Relaxed structures: Sc5Sn3

In Sc5Sn3, one Sn atom in 12 was replaced by Ga, Ge or Bi. All runs used one cell of 32 atoms, in which the atoms and the lattice relaxed.

Sc5Sn3 (P63/mcm), relaxed in r2SCAN:
{"group": "P6_3/mcm", "cell": {"a": 8.424, "c": 6.095}, "sites": [["Sc", "4d", "1/3", "2/3", 0], ["Sc", "6g", 0, 0.2371, 0.75], ["Sn", "6g", 0, 0.3939, 0.25]]}

Ga substituting for Sn in Sc5Sn3 (P63/mcm), 1 in 12, relaxed in r2SCAN:
{"group": "Amm2", "cell": {"a": 12.193, "b": 14.535, "c": 8.385}, "sites": [["Ga", "2b", 0.5, 0, 0.6037], ["Sc", "2a", 0, 0, 0.2375], ["Sc", "2b", 0.5, 0, 0.2421], ["Sc", "4c", 0.2522, 0, 0.7631], ["Sc", "4d", 0, 0.1184, 0.882], ["Sc", "4e", 0.5, 0.1144, 0.8728], ["Sc", "8f", 0.1253, 0.1674, 0.5007], ["Sc", "8f", 0.2505, 0.1183, 0.1183], ["Sc", "8f", 0.3771, 0.161, 0.5027], ["Sn", "2a", 0, 0, 0.6056], ["Sn", "4c", 0.2488, 0, 0.3948], ["Sn", "4d", 0, 0.1971, 0.1979], ["Sn", "4e", 0.5, 0.1967, 0.1942], ["Sn", "8f", 0.2517, 0.198, 0.8037]]}

Ga substituting for Sn in Sc5Sn3 (P63/mcm), 1 in 12, relaxed in PBEsol:
{"group": "Amm2", "cell": {"a": 12.021, "b": 14.411, "c": 8.312}, "sites": [["Ga", "2b", 0.5, 0, 0.6027], ["Sc", "2a", 0, 0, 0.2365], ["Sc", "2b", 0.5, 0, 0.2411], ["Sc", "4c", 0.2518, 0, 0.7637], ["Sc", "4d", 0, 0.1181, 0.8824], ["Sc", "4e", 0.5, 0.1141, 0.8733], ["Sc", "8f", 0.1254, 0.1676, 0.5009], ["Sc", "8f", 0.2504, 0.1179, 0.1179], ["Sc", "8f", 0.3771, 0.1608, 0.5026], ["Sn", "2a", 0, 0, 0.6045], ["Sn", "4c", 0.2484, 0, 0.3956], ["Sn", "4d", 0, 0.1976, 0.1986], ["Sn", "4e", 0.5, 0.1973, 0.1946], ["Sn", "8f", 0.252, 0.1986, 0.8033]]}

Ge substituting for Sn in Sc5Sn3 (P63/mcm), 1 in 12, relaxed in r2SCAN:
{"group": "Amm2", "cell": {"a": 12.162, "b": 14.521, "c": 8.386}, "sites": [["Ge", "2b", 0.5, 0, 0.6087], ["Sc", "2a", 0, 0, 0.2374], ["Sc", "2b", 0.5, 0, 0.2442], ["Sc", "4c", 0.2524, 0, 0.7616], ["Sc", "4d", 0, 0.1183, 0.8819], ["Sc", "4e", 0.5, 0.1153, 0.8742], ["Sc", "8f", 0.1257, 0.1679, 0.5006], ["Sc", "8f", 0.2513, 0.1184, 0.1178], ["Sc", "8f", 0.3773, 0.1605, 0.5026], ["Sn", "2a", 0, 0, 0.6056], ["Sn", "4c", 0.2473, 0, 0.3933], ["Sn", "4d", 0, 0.1971, 0.1977], ["Sn", "4e", 0.5, 0.1967, 0.1945], ["Sn", "8f", 0.2525, 0.1978, 0.8035]]}

Ge substituting for Sn in Sc5Sn3 (P63/mcm), 1 in 12, relaxed in PBEsol:
{"group": "Amm2", "cell": {"a": 11.991, "b": 14.398, "c": 8.312}, "sites": [["Ge", "2b", 0.5, 0, 0.6072], ["Sc", "2a", 0, 0, 0.2365], ["Sc", "2b", 0.5, 0, 0.2436], ["Sc", "4c", 0.2525, 0, 0.7623], ["Sc", "4d", 0, 0.118, 0.8823], ["Sc", "4e", 0.5, 0.1149, 0.8744], ["Sc", "8f", 0.1257, 0.168, 0.5008], ["Sc", "8f", 0.2511, 0.118, 0.1174], ["Sc", "8f", 0.3773, 0.1603, 0.5025], ["Sn", "2a", 0, 0, 0.6044], ["Sn", "4c", 0.247, 0, 0.3943], ["Sn", "4d", 0, 0.1975, 0.1984], ["Sn", "4e", 0.5, 0.1973, 0.1947], ["Sn", "8f", 0.2527, 0.1985, 0.8031]]}

Bi substituting for Sn in Sc5Sn3 (P63/mcm), 1 in 12, relaxed in r2SCAN:
{"group": "Amm2", "cell": {"a": 12.183, "b": 14.605, "c": 8.445}, "sites": [["Bi", "2a", 0, 0, 0.6103], ["Sc", "2a", 0, 0, 0.2345], ["Sc", "2b", 0.5, 0, 0.2371], ["Sc", "4c", 0.2536, 0, 0.7624], ["Sc", "4d", 0, 0.1211, 0.886], ["Sc", "4e", 0.5, 0.1187, 0.8812], ["Sc", "8f", 0.1261, 0.1685, 0.499], ["Sc", "8f", 0.2498, 0.119, 0.1184], ["Sc", "8f", 0.375, 0.1667, 0.4996], ["Sn", "2b", 0.5, 0, 0.6063], ["Sn", "4c", 0.2509, 0, 0.3923], ["Sn", "4d", 0, 0.1973, 0.1985], ["Sn", "4e", 0.5, 0.1969, 0.1965], ["Sn", "8f", 0.2502, 0.1964, 0.8026]]}

Bi substituting for Sn in Sc5Sn3 (P63/mcm), 1 in 12, relaxed in PBEsol:
{"group": "Amm2", "cell": {"a": 12.012, "b": 14.478, "c": 8.371}, "sites": [["Bi", "2a", 0, 0, 0.6089], ["Sc", "2a", 0, 0, 0.2339], ["Sc", "2b", 0.5, 0, 0.2363], ["Sc", "4c", 0.2532, 0, 0.7633], ["Sc", "4d", 0, 0.1207, 0.8864], ["Sc", "4e", 0.5, 0.1183, 0.8815], ["Sc", "8f", 0.126, 0.1685, 0.4989], ["Sc", "8f", 0.2498, 0.1186, 0.118], ["Sc", "8f", 0.375, 0.1667, 0.4996], ["Sn", "2b", 0.5, 0, 0.6052], ["Sn", "4c", 0.2509, 0, 0.3935], ["Sn", "4d", 0, 0.1979, 0.199], ["Sn", "4e", 0.5, 0.1974, 0.1971], ["Sn", "8f", 0.2503, 0.197, 0.802]]}
